Orthorhombic CuInS2 from first principles

The starting structure is a calculated one from the Open Quantum Materials Database.

Structure relaxed by HSE06 in our DFT code. Relaxed separately: r2SCAN (our DFT code) and the machine-learned potential PET-OMat-S.

Computing times, on virtual CPUs of a shared AMD EPYC server
Method | k-points | One run
HSE06 (our DFT code) | 4×3×4 | 83 s on 4 CPUs
r2SCAN (our DFT code) | 4×3×4 | 1.9 min on 1 CPU
r2SCAN+D3(BJ) (our DFT code) | 4×3×4 | 53 s on 1 CPU
OFR2 (VASP) | 4×3×4 | not given
HISS (our DFT code) | 2×2×2 | 79 s on 1 CPU
PET-OMat-S | n/a | under 1 s on 1 CPU
One run is the wall time to compute the 16-atom cell from scratch, at fixed geometry with those k-points, plus any analysis of its bands, orbitals and charges, which differs between methods.

The formation energy's elemental references include the S8 molecule.

The crystal is orthorhombic (Pna21). Its primitive cell in POSCAR format:
CuInS2
1.0
6.8107 0 0
0 7.8478 0
0 0 6.4513
S Cu In
8 4 4
Direct
0.0747 0.1148 0.6383
0.9253 0.8852 0.1383
0.4253 0.6148 0.1383
0.5747 0.3852 0.6383
0.0887 0.6354 0.6177
0.9113 0.3646 0.1177
0.4113 0.1354 0.1177
0.5887 0.8646 0.6177
0.0856 0.1254 0.0004
0.9144 0.8746 0.5004
0.4144 0.6254 0.5004
0.5856 0.3746 0.0004
0.0859 0.6246 0.0026
0.9141 0.3754 0.5026
0.4141 0.1246 0.5026
0.5859 0.8754 0.0026

Band gap (eV): HSE06 gives 1.34, r2SCAN gives 0.40
Formation energy (eV/atom): HSE06 gives −0.638, r2SCAN gives −0.654, PET-OMat-S gives −0.491
Volume per atom (Å³): HSE06 gives 21.55, r2SCAN gives 21.21, PET-OMat-S gives 21.73
Bulk modulus (GPa): PET-OMat-S gives 64

In HSE06 the gap is direct. The hybrid HISS in our DFT code disagrees on the band gap, giving 1.86 eV. PBEsol in our DFT code disagrees on the band gap, giving 0.03 eV.

The measured band gap is 1.47 eV (Xie et al., 2015; the middle of 3 reports; on samples of about this composition whose sites are disordered), while HSE06 gives 1.34 eV.

At 0 K, PBEsol in our DFT code finds no imaginary vibration at the zone centre.